Relaxed structures: K2ClBr

In K2ClBr, every K atom was replaced by Na or Cs. Each began in the structure of K2ClBr, and the atoms and the lattice relaxed within its symmetry.

Na2ClBr (R-3m), relaxed in PBEsol (VASP):
{"group": "R-3m", "cell": {"a": 4.072, "c": 19.966}, "sites": [["Br", "3a", 0, 0, 0], ["Cl", "3b", 0, 0, 0.5], ["Na", "6c", 0, 0, 0.2457]]}
